Trigonal RbScIn2I6 from first principles

RbScIn2I6 was built from RbYIn2I6 (R3) by replacing Y by Sc.

The geometry is from r2SCAN (our DFT code, 500 eV cutoff) under symmetry constraints. Single-point runs followed with the hybrid HSE06 (VASP) and the hybrid HISS+SOC (our DFT code). Values from PBEsol (our DFT code) follow a separate relaxation.

Computing times, on virtual CPUs of a shared Intel Xeon server
Method | k-points | One run
r2SCAN (our DFT code) | 4×4×4 | 2.4 min on 2 CPUs
PBEsol (our DFT code) | 4×4×4 | 2.1 min on 1 CPU
HSE06 (VASP) | 2×2×2 | not given
HISS+SOC (our DFT code) | 2×2×2 | 6 min on 4 CPUs
One run is the wall time to compute the 10-atom cell from scratch, at fixed geometry with those k-points, plus any analysis of its bands, orbitals and charges, which differs between methods.

The formation energy's elemental references include the I2 molecule. HISS is a doubly range-separated hybrid on PBE, with exact exchange only at middle range.

Band gap (eV): r2SCAN gives 1.94, HSE06 gives 2.61, PBEsol gives 1.49, HISS+SOC gives 2.84
Formation energy (eV/atom): r2SCAN gives −1.249, PBEsol gives −1.123
Volume per atom (Å³): r2SCAN gives 46.17, PBEsol gives 43.54
Mean static permittivity: r2SCAN gives 12.5, PBEsol gives 11.7
Bulk modulus (GPa): PBEsol gives 13
Harmonic-mean hole mass (m_e): r2SCAN gives 0.87, PBEsol gives 0.72

In r2SCAN the gap is direct; the valence edge is mainly I p and In s; the conduction edge is mainly Sc d.

At 0 K, r2SCAN finds no imaginary vibration at the zone centre, though the machine-learned potential PET-MAD-S 1.6 finds a vibration that is very soft or unstable.

The crystal is trigonal, R3 (No. 146, hexagonal axes), with a = 8.518 Å, c = 22.042 Å. Its sites are Rb 3a (0, 0, 0.9976); Sc 3a (0, 0, 0.4896); In 3a (0, 0, 0.2949), 3a (0, 0, 0.8070); I 9b (0.0578, 0.6623, 0.0752), 9b (0.0396, 0.3981, 0.2290). Rb has 6 I at 3.59 to 3.70 Å; Sc has 6 I at 2.89 to 2.94 Å; In has 6 I at 3.42 to 3.55 Å.